Magnetic moments of Cu2MnV3O8 (P31c)

The starting structure is that of Li2MnV3O8 (P31c), with Li replaced by Cu.

Method
VASP relaxed the atoms and the lattice in PBE+U, with PBE PAW potentials (O, V_pv, Mn_pv, Cu), a 520 eV cutoff, Gaussian smearing of 0.05 eV, U = 3.25 eV on V d, U = 3.9 eV on Mn d and 5×5×2 k-points along the computed cell's own vectors. r2SCAN was run once at that geometry, with no U, from the same starting spins. The spins are collinear and spin–orbit coupling is left out, so no moment has an orbital part. An atom's moment is the part within a sphere round it, so the atoms' moments needn't add up to the cell's. In a test, such moments on V to Ni lay typically 0.2 to 0.4 μB from measured ordered moments. In a test, a search of spin orders like the one below ended with antiparallel spins for three in four known antiferromagnets, and with parallel ones for seven in eight ferromagnets.

Computing times, on virtual CPUs of a shared Intel Xeon server
Method | k-points | Work | Runs | Total CPU time
PBE+U (VASP) | 5×5×2 | 1 cell of 28 atoms, relaxed | 4 | 4.3 h
r2SCAN (VASP) | 5×5×2 | 1 cell of 28 atoms, fixed geometry | 1 | 6.6 h
A total includes any relaxation, mostly from another method's geometry, and further runs for band edges, spin states, other properties or references, whose cells and meshes can differ.

The PBE+U formation energy is against the pure elements, each relaxed by the same method but with no U on V or Mn. It includes the fitted corrections of Wang et al. (2021) that the Materials Project uses: −0.687 eV for each O, −1.700 eV for each V and −1.668 eV for each Mn. In a test on known compounds, such values lay typically 0.05 eV per atom from measured enthalpies, and over 0.18 in one case of ten. It doesn't show whether the crystal is stable against other compounds.

Structure
The crystal is trigonal, P31c (No. 159), with a = 5.983 Å, c = 10.041 Å. These and the sites are of the conventional cell, and the computed one has 28 atoms.

Element | Site | Position | Spin moment in PBE+U (μB) | Spin moment in r2SCAN (μB)
O | 6c | 0.3242, 0.1466, 0.1135 | −0.05 | −0.03
O | 6c | 0.0350, 0.5325, 0.3264 | −0.07 | −0.06
O | 2b | 1/3, 2/3, 0.1026 | −0.01 | 0.00
O | 2a | 0, 0, 0.3092 | −0.02 | −0.01
V | 6c | 0.1805, 0.3390, 0.2127 | 1.26 | 1.27
Mn | 2b | 1/3, 2/3, 0.4940 | 4.58 | 4.43
Cu | 2b | 2/3, 1/3, 0.3940 | −0.20 | −0.22
Cu | 2a | 0, 0, 0.4965 | −0.12 | −0.12

Results
Property | Method and value
Net spin moment of the 28-atom cell | PBE+U gives 16.00 μB, r2SCAN gives 16.00 μB
Formation energy | PBE+U gives −1.981 eV/atom
Volume | PBE+U gives 11.12 Å³ per atom

In PBE+U the state given has parallel spins, and a gap at the computed k-points. Its spins started with sizes of 3 μB on V, 5 μB on Mn and 1 μB on Cu. The crystal was first relaxed from a start with parallel spins, and two other patterns of signs were then tried at that geometry. The first state is the one given. The nearest other had antiparallel spins that don't cancel, with a net moment of 8.00 μB for this cell, and lay 16 meV per atom of Mn or V above it. An order that wasn't tried may lie lower. The relaxation kept the symmetry of the atoms and their starting spins. Any distortions of under 0.02 Å were then averaged out.